Relaxed structures: Co2RuSi2

Biaxial strain was applied to Co2RuSi2 in the (001) plane. Positive strain is tensile. Indices refer to the conventional cell of the ordered crystal (I4/mmm). The atoms and the rest of the lattice relaxed, so that the only stress is the imposed one.

Co2RuSi2 (I4/mmm), relaxed in PBEsol (our DFT code):
{"group": "I4/mmm", "cell": {"a": 3.444, "c": 10.121}, "sites": [["Co", "4d", 0, 0.5, 0.25], ["Ru", "2a", 0, 0, 0], ["Si", "4e", 0, 0, 0.3858]]}

Co2RuSi2 (I4/mmm), relaxed in mBEEF (VASP):
{"group": "I4/mmm", "cell": {"a": 3.455, "c": 9.892}, "sites": [["Co", "4d", 0, 0.5, 0.25], ["Ru", "2a", 0, 0, 0], ["Si", "4e", 0, 0, 0.3847]]}

Co2RuSi2 (I4/mmm), relaxed in HSE06 (our DFT code):
{"group": "I4/mmm", "cell": {"a": 3.465, "c": 9.9}, "sites": [["Co", "4d", 0, 0.5, 0.25], ["Ru", "2a", 0, 0, 0], ["Si", "4e", 0, 0, 0.3833]]}

Co2RuSi2 (I4/mmm), -1% biaxial strain in the (001) plane, relaxed in r2SCAN (our DFT code):
{"group": "I4/mmm", "cell": {"a": 3.446, "c": 10.116}, "sites": [["Co", "4d", 0, 0.5, 0.25], ["Ru", "2a", 0, 0, 0], ["Si", "4e", 0, 0, 0.3853]]}

Co2RuSi2 (I4/mmm), -1% biaxial strain in the (001) plane, relaxed in PBEsol (our DFT code):
{"group": "I4/mmm", "cell": {"a": 3.409, "c": 10.253}, "sites": [["Co", "4d", 0, 0.5, 0.25], ["Ru", "2a", 0, 0, 0], ["Si", "4e", 0, 0, 0.3867]]}

Co2RuSi2 (I4/mmm), -1% biaxial strain in the (001) plane, relaxed in mBEEF (VASP):
{"group": "I4/mmm", "cell": {"a": 3.421, "c": 10.007}, "sites": [["Co", "4d", 0, 0.5, 0.25], ["Ru", "2a", 0, 0, 0], ["Si", "4e", 0, 0, 0.3855]]}

Co2RuSi2 (I4/mmm), -1% biaxial strain in the (001) plane, relaxed in HSE06 (our DFT code):
{"group": "I4/mmm", "cell": {"a": 3.431, "c": 10.01}, "sites": [["Co", "4d", 0, 0.5, 0.25], ["Ru", "2a", 0, 0, 0], ["Si", "4e", 0, 0, 0.384]]}

Co2RuSi2 (I4/mmm), +1% biaxial strain in the (001) plane, relaxed in r2SCAN (our DFT code):
{"group": "I4/mmm", "cell": {"a": 3.516, "c": 9.879}, "sites": [["Co", "4d", 0, 0.5, 0.25], ["Ru", "2a", 0, 0, 0], ["Si", "4e", 0, 0, 0.3835]]}

Co2RuSi2 (I4/mmm), +1% biaxial strain in the (001) plane, relaxed in PBEsol (our DFT code):
{"group": "I4/mmm", "cell": {"a": 3.478, "c": 9.995}, "sites": [["Co", "4d", 0, 0.5, 0.25], ["Ru", "2a", 0, 0, 0], ["Si", "4e", 0, 0, 0.3849]]}

Co2RuSi2 (I4/mmm), +1% biaxial strain in the (001) plane, relaxed in mBEEF (VASP):
{"group": "I4/mmm", "cell": {"a": 3.49, "c": 9.786}, "sites": [["Co", "4d", 0, 0.5, 0.25], ["Ru", "2a", 0, 0, 0], ["Si", "4e", 0, 0, 0.3839]]}

Co2RuSi2 (I4/mmm), +1% biaxial strain in the (001) plane, relaxed in HSE06 (our DFT code):
{"group": "I4/mmm", "cell": {"a": 3.5, "c": 9.788}, "sites": [["Co", "4d", 0, 0.5, 0.25], ["Ru", "2a", 0, 0, 0], ["Si", "4e", 0, 0, 0.3824]]}

Co2RuSi2 (I4/mmm), +2% biaxial strain in the (001) plane, spin-polarized, relaxed in r2SCAN (our DFT code):
{"group": "I4/mmm", "cell": {"a": 3.551, "c": 9.771}, "sites": [["Co", "4d", 0, 0.5, 0.25], ["Ru", "2a", 0, 0, 0], ["Si", "4e", 0, 0, 0.382]]}

Co2RuSi2 (I4/mmm), +2% biaxial strain in the (001) plane, spin-polarized, relaxed in PBEsol (our DFT code):
{"group": "I4/mmm", "cell": {"a": 3.512, "c": 9.875}, "sites": [["Co", "4d", 0, 0.5, 0.25], ["Ru", "2a", 0, 0, 0], ["Si", "4e", 0, 0, 0.3836]]}

Co2RuSi2 (I4/mmm), +2% biaxial strain in the (001) plane, spin-polarized, relaxed in mBEEF (VASP):
{"group": "I4/mmm", "cell": {"a": 3.525, "c": 9.702}, "sites": [["Co", "4d", 0, 0.5, 0.25], ["Ru", "2a", 0, 0, 0], ["Si", "4e", 0, 0, 0.3823]]}

Co2RuSi2 (I4/mmm), +2% biaxial strain in the (001) plane, other dimensions held, spin-polarized, relaxed in r2SCAN (our DFT code):
{"group": "I4/mmm", "cell": {"a": 3.551, "c": 9.99}, "sites": [["Co", "4d", 0, 0.5, 0.25], ["Ru", "2a", 0, 0, 0], ["Si", "4e", 0, 0, 0.3824]]}

Co2RuSi2 (I4/mmm), +2% biaxial strain in the (001) plane, other dimensions held, spin-polarized, relaxed in PBEsol (our DFT code):
{"group": "I4/mmm", "cell": {"a": 3.512, "c": 10.122}, "sites": [["Co", "4d", 0, 0.5, 0.25], ["Ru", "2a", 0, 0, 0], ["Si", "4e", 0, 0, 0.3842]]}

Co2RuSi2 (I4/mmm), +2% biaxial strain in the (001) plane, other dimensions held, spin-polarized, relaxed in mBEEF (VASP):
{"group": "I4/mmm", "cell": {"a": 3.525, "c": 9.891}, "sites": [["Co", "4d", 0, 0.5, 0.25], ["Ru", "2a", 0, 0, 0], ["Si", "4e", 0, 0, 0.3827]]}

Co2RuSi2 (I4/mmm), +2% biaxial strain in the (001) plane, other dimensions held, spin-polarized, relaxed in HSE06 (our DFT code):
{"group": "I4/mmm", "cell": {"a": 3.535, "c": 9.899}, "sites": [["Co", "4d", 0, 0.5, 0.25], ["Ru", "2a", 0, 0, 0], ["Si", "4e", 0, 0, 0.3824]]}
